Relaxed structures: Cu2GeS3

Films of Cu2GeS3 with (010) faces were cut to different thicknesses. Each has the bulk's composition, and bare surfaces. The in-plane lattice was held at the bulk's, and all atoms relaxed.

The (010) surface of Cu2GeS3 (Imm2), 5.5 Å film, relaxed in r2SCAN:
6
Lattice="3.749 0 0 0 5.276 0 0 0 16.7466" pbc="T T F"
S 1.874 1.266 6.445
Cu 0 0.183 6.978
Ge 1.874 2.313 8.373
S 0 3.749 8.373
Cu 0 0.183 9.769
S 1.874 1.266 10.302

The (010) surface of Cu2GeS3 (Imm2), 5.5 Å film, relaxed in PBEsol:
6
Lattice="3.7446 0 0 0 5.2142 0 0 0 16.7466" pbc="T T F"
S 1.872 1.234 6.429
Cu 0 0.198 6.986
Ge 1.872 2.276 8.373
S 0 3.715 8.373
Cu 0 0.198 9.761
S 1.872 1.234 10.317

The (010) surface of Cu2GeS3 (Imm2), 11.0 Å film, relaxed in r2SCAN:
12
Lattice="3.749 0 0 0 5.276 0 0 0 22.2632" pbc="T T F"
S 1.874 1.296 6.444
Cu 0 0.247 7.02
Ge 1.874 2.398 8.331
S 0 3.819 8.39
S 1.874 1.24 10.226
Cu 0 5.236 10.208
S 0 3.878 12.038
Cu 1.874 2.598 12.055
S 1.874 1.181 13.874
Ge 0 5.036 13.932
Cu 1.874 2.885 15.243
S 0 3.934 15.819

The (010) surface of Cu2GeS3 (Imm2), 11.0 Å film, relaxed in PBEsol:
12
Lattice="3.7446 0 0 0 5.2142 0 0 0 22.2632" pbc="T T F"
S 1.872 1.264 6.453
Cu 0 0.269 7.054
Ge 1.872 2.368 8.351
S 0 3.787 8.412
Cu 0 5.179 10.209
S 1.872 1.203 10.259
S 0 3.81 12.004
Cu 1.872 2.572 12.054
S 1.872 1.18 13.851
Ge 0 4.975 13.912
Cu 1.872 2.876 15.209
S 0 3.871 15.81

The (010) surface of Cu2GeS3 (Imm2), 16.5 Å film, relaxed in r2SCAN:
18
Lattice="3.749 0 0 0 5.276 0 0 0 27.7799" pbc="T T F"
S 1.874 1.306 6.425
Cu 0 0.257 7.003
Ge 1.874 2.408 8.312
S 0 3.829 8.374
S 1.874 1.254 10.209
Cu 0 5.249 10.189
Cu 1.874 2.616 12.035
S 0 3.9 12.03
S 1.874 1.251 13.89
Ge 0 5.097 13.89
Cu 1.874 2.616 15.745
S 0 3.9 15.75
S 1.874 1.254 17.57
Cu 0 5.249 17.591
S 0 3.829 19.406
Ge 1.874 2.408 19.468
Cu 0 0.257 20.777
S 1.874 1.306 21.354

The (010) surface of Cu2GeS3 (Imm2), 16.5 Å film, relaxed in PBEsol:
18
Lattice="3.7446 0 0 0 5.2142 0 0 0 27.7799" pbc="T T F"
S 1.872 1.272 6.451
Cu 0 0.276 7.054
Ge 1.872 2.377 8.349
S 0 3.796 8.415
Cu 0 5.191 10.208
S 1.872 1.217 10.259
Cu 1.872 2.592 12.047
S 0 3.835 12.019
S 1.872 1.262 13.89
Ge 0 5.045 13.89
Cu 1.872 2.592 15.733
S 0 3.835 15.761
S 1.872 1.217 17.521
Cu 0 5.191 17.572
Ge 1.872 2.377 19.431
S 0 3.796 19.364
Cu 0 0.276 20.725
S 1.872 1.272 21.329

The (010) surface of Cu2GeS3 (Imm2), 22.1 Å film, relaxed in r2SCAN:
24
Lattice="3.749 0 0 0 5.276 0 0 0 33.2965" pbc="T T F"
S 1.874 1.31 6.408
Cu 0 0.261 6.985
Ge 1.874 2.413 8.295
S 0 3.834 8.356
S 1.874 1.259 10.192
Cu 0 5.254 10.171
Cu 1.874 2.621 12.018
S 0 3.905 12.011
S 1.874 1.256 13.873
Ge 0 5.102 13.872
Cu 1.874 2.623 15.724
S 0 3.909 15.734
S 1.874 1.271 17.562
Cu 0 5.261 17.573
Ge 1.874 2.464 19.424
S 0 3.894 19.423
S 1.874 1.267 21.285
Cu 0 5.259 21.278
Cu 1.874 2.616 23.126
S 0 3.897 23.104
S 1.874 1.196 24.941
Ge 0 5.051 25.002
Cu 1.874 2.899 26.312
S 0 3.948 26.889

The (010) surface of Cu2GeS3 (Imm2), 22.1 Å film, relaxed in PBEsol:
24
Lattice="3.7446 0 0 0 5.2142 0 0 0 33.2965" pbc="T T F"
S 1.872 1.277 6.451
Cu 0 0.281 7.054
Ge 1.872 2.381 8.349
S 0 3.8 8.415
Cu 0 5.196 10.208
S 1.872 1.221 10.26
Cu 1.872 2.596 12.049
S 0 3.84 12.018
S 1.872 1.267 13.892
Ge 0 5.05 13.889
Cu 1.872 2.599 15.731
S 0 3.844 15.762
S 1.872 1.237 17.535
Cu 0 5.206 17.565
Ge 1.872 2.443 19.408
S 0 3.874 19.404
Cu 0 5.203 21.247
S 1.872 1.233 21.279
S 0 3.828 23.036
Cu 1.872 2.589 23.089
S 1.872 1.193 24.881
Ge 0 4.988 24.947
Cu 1.872 2.888 26.242
S 0 3.884 26.845
